Relaxed structures: HfZr3CN3

One point defect at a time was put into HfZr3CN3: Zr vacancy (site 2 of 3); H interstitial. The perfect cell has 32 atoms. Its lattice was held, and the atoms relaxed.

A neutral Zr vacancy (site 2 of 3) in HfZr3CN3 (R3m), 32-atom cell, relaxed in PBE (Quantum ESPRESSO):
{"group": "R3m", "cell": {"a": 6.522, "c": 31.981}, "sites": [["C", "3a", 0, 0, 0.5007], ["C", "9b", 0.1721, 0.3441, 0.8323], ["Hf", "3a", 0, 0, 0.6263], ["Hf", "9b", 0.0069, 0.5034, 0.6232], ["N", "3a", 0, 0, 0.2519], ["N", "3a", 0, 0, 0.749], ["N", "3a", 0, 0, 0.998], ["N", "9b", 0.0052, 0.5026, 0.9987], ["N", "9b", 0.0135, 0.5067, 0.2556], ["N", "9b", 0.1672, 0.3344, 0.0814], ["Zr", "3a", 0, 0, 0.1242], ["Zr", "3a", 0, 0, 0.3746], ["Zr", "9b", 0.0006, 0.5003, 0.3747], ["Zr", "9b", 0.0026, 0.5013, 0.874], ["Zr", "9b", 0.1694, 0.3389, 0.4603]]}

A neutral H interstitial in HfZr3CN3 (R3m), 32-atom cell, relaxed in PBE (Quantum ESPRESSO):
33
Lattice="3.261 5.6483 0 6.5221 0 0 -3.261 1.8828 -10.6604" pbc="T T T"
H 1.631 3.667 -10.317
Zr 4.892 6.638 -9.35
Zr -0.067 3.795 -9.305
Zr 3.328 3.795 -9.305
Zr 1.631 6.632 -9.337
N 1.631 2.86 -7.899
N 4.892 2.865 -7.908
N 3.265 5.688 -7.905
N 6.518 5.688 -7.905
Hf -0.003 1.919 -6.65
Hf 3.264 1.919 -6.65
Hf 1.631 4.739 -6.647
Hf 4.892 4.747 -6.634
N -1.631 0.974 -5.391
N 1.631 0.981 -5.39
N 0.003 3.795 -5.393
N 3.258 3.795 -5.393
Zr 1.631 2.862 -4.025
Zr 4.892 2.86 -4.035
Zr 3.263 5.673 -4.039
Zr 6.52 5.673 -4.039
N 0.003 1.911 -2.734
N 3.258 1.911 -2.734
N 1.631 4.732 -2.731
N 4.892 4.733 -2.725
Zr 4.892 0.918 -1.419
Zr 1.631 0.964 -1.333
Zr 3.248 3.794 -1.336
Zr 6.535 3.794 -1.336
C 3.258 0.031 -0.008
C 6.525 0.031 -0.008
C 4.892 2.896 -0.015
C 8.153 2.862 -0.003
